Relaxed structures: NaPb

In NaPb, every Pb atom was replaced by P, As or Sb. Each began in the structure of NaPb, and the atoms and the lattice relaxed within its symmetry.

NaPb (P4/mmm), relaxed in PBEsol (VASP):
{"group": "P4/mmm", "cell": {"a": 3.33, "c": 4.955}, "sites": [["Na", "1d", 0.5, 0.5, 0.5], ["Pb", "1a", 0, 0, 0]]}

NaPb (P4/mmm), relaxed in PBE (Quantum ESPRESSO):
{"group": "P4/mmm", "cell": {"a": 3.419, "c": 4.978}, "sites": [["Na", "1d", 0.5, 0.5, 0.5], ["Pb", "1a", 0, 0, 0]]}

NaP (P4/mmm), unstable to distortion according to a learned potential, relaxed in PBEsol (VASP):
{"group": "P4/mmm", "cell": {"a": 2.781, "c": 4.396}, "sites": [["Na", "1d", 0.5, 0.5, 0.5], ["P", "1a", 0, 0, 0]]}

NaP (P4/mmm), unstable to distortion according to a learned potential, relaxed in PBE (Quantum ESPRESSO):
{"group": "P4/mmm", "cell": {"a": 2.83, "c": 4.432}, "sites": [["Na", "1d", 0.5, 0.5, 0.5], ["P", "1a", 0, 0, 0]]}

NaSb (P4/mmm), unstable to distortion according to a learned potential, relaxed in r2SCAN (GPAW):
{"group": "P4/mmm", "cell": {"a": 3.261, "c": 4.832}, "sites": [["Na", "1d", 0.5, 0.5, 0.5], ["Sb", "1a", 0, 0, 0]]}

NaSb (P4/mmm), held on the lattice of NaPb, relaxed in PBEsol (VASP):
{"group": "P4/mmm", "cell": {"a": 3.33, "c": 4.955}, "sites": [["Na", "1d", 0.5, 0.5, 0.5], ["Sb", "1a", 0, 0, 0]]}

NaSb (P4/mmm), held on the lattice of NaPb, relaxed in PBE (Quantum ESPRESSO):
{"group": "P4/mmm", "cell": {"a": 3.419, "c": 4.978}, "sites": [["Na", "1d", 0.5, 0.5, 0.5], ["Sb", "1a", 0, 0, 0]]}
